Sc2HfNbAg4 (Pmm2)

This crystal was derived from ScNbAg2 (Pmm2; itself made from NbRh by substitution) by making a 1 + 1 superlattice of Nb and Ta (001) planes (on the ordered crystal's own axes), then replacing Ta by Hf.

How was it computed?
We optimised the atoms and lattice with plane-wave PBEsol in VASP, keeping the symmetry. For comparison we relaxed it with the machine-learned potential PET-OMat-S and r2SCAN (VASP).

Computing times, on virtual CPUs of a shared server
Method | k-points | One run
PBEsol (VASP) | 12×8×4 | 1.9 min on 4 CPUs
r2SCAN (VASP) | 12×8×4 | 2 min on 16 CPUs
PET-OMat-S | n/a | under 1 s on 1 CPU
One run is the wall time to compute the 8-atom cell from scratch, at fixed geometry with those k-points, plus any analysis of its bands, orbitals and charges, which differs between methods.

The density of states is a broadened average over interpolated bands, and can be 20% or more from the value at the Fermi level itself.

What does the calculation predict?
Property | PBEsol | PET-OMat-S | r2SCAN
Formation energy (eV/atom) | −0.009 | 0.011 | n/a
Volume per atom (Å³) | 18.29 | 19.32 | 18.92
Bulk modulus (GPa) | n/a | 96 | n/a
Density of states at E_F (states/eV per atom) | 0.98 | n/a | 0.96

It has no band gap in PBEsol, and the states at the Fermi level are mainly Sc d and Nb d.

What is known of its stability?
At 0 K, PET-OMat-S finds no imaginary vibration in a supercell of 64 atoms.

Where are the atoms?
The crystal is orthorhombic (Pmm2). Its primitive cell in fractional coordinates:
a, b, c = 2.993, 4.791, 10.203 Å; α, β, γ = 90°, 90°, 90°
Sc 0 0 0.406
Sc 0 0 0.8954
Hf 0 0.5 0.1011
Nb 0 0.5 0.5964
Ag 0.5 0.5 0.343
Ag 0.5 0.5 0.8383
Ag 0.5 0 0.1611
Ag 0.5 0 0.6587